TaW2Nb (Pmmm)

This crystal was derived from TaW2Mo (Pmmm; itself made from W by substitution) by replacing Mo by Nb.

The geometry is from PBEsol (VASP, 450 eV cutoff) under symmetry constraints. Values from the machine-learned potential PET-MAD-S 1.6 follow a separate relaxation.

Computing times, on virtual CPUs of a shared server
Method | k-points | One run
PBEsol (VASP) | 13×9×9 | not given
r2SCAN (GPAW) | 13×9×9 | 3 min on 6 CPUs
PET-MAD-S 1.6 | n/a | under 1 s on 1 CPU
One run is the wall time to compute the 4-atom cell from scratch, at fixed geometry with those k-points, plus any analysis of its bands, orbitals and charges, which differs between methods.

The plasma energy is the unscreened one, from the bands' slopes on the Fermi surface, which was sampled on a fine grid of its own, and not on the k-mesh. It is not the plasmon's energy, which is shifted by transitions between bands. Among metals that have been measured, Drude fits to optical data mostly come within 10% of such values for simple and noble metals. They are up to about 40% lower for transition metals and their compounds, and lower still for strongly correlated ones. The mean over directions is a root mean square. Spin-orbit coupling can matter with Ta and W: in tests on metals with 5d elements, it lowered the plasma energy by 5% typically and 17% at most. The product ρλ of resistivity and mean free path follows from the Fermi surface alone, which was sampled on a fine grid of its own, and not on the k-mesh. It assumes one mean free path λ for all electrons, and gives neither ρ nor λ by itself. The smaller it is, the less resistivity a thin film's or wire's surfaces add. As a guide to real films it is rough: among metals that have been measured, fits to resistivity against thickness match it for some, and are larger for most, at times tenfold. The mean over directions is a harmonic one. Spin-orbit coupling can matter with Ta and W: in tests on W and Pt, it raised ρλ by 10 to 25%.

The crystal is orthorhombic (Pmmm). Its primitive cell in JSON:
{"lattice_angstrom": [[3.2014, 0.0, 0.0], [0.0, 4.5273, 0.0], [0.0, 0.0, 4.5456]], "species": ["Nb", "Ta", "W", "W"], "fractional": [[0.5, 0.5, 0.0], [0.0, 0.5, 0.5], [0.0, 0.0, 0.0], [0.5, 0.0, 0.5]]}

At 0 K, PBEsol finds no imaginary vibration at the zone centre.

Property | Method and value
Formation energy (eV/atom) | PBEsol gives −0.062, PET-MAD-S 1.6 gives −0.055
Volume per atom (Å³) | PBEsol gives 16.47, PET-MAD-S 1.6 gives 16.89
Drude plasma energy (mean over directions), in eV | PBEsol gives 7.96
Resistivity times mean free path, ρλ (mean over directions), in 10⁻¹⁶ Ω m² | PBEsol gives 6.63

It has no band gap in PBEsol, and the states at the Fermi level are mainly W d, Nb d and Ta d.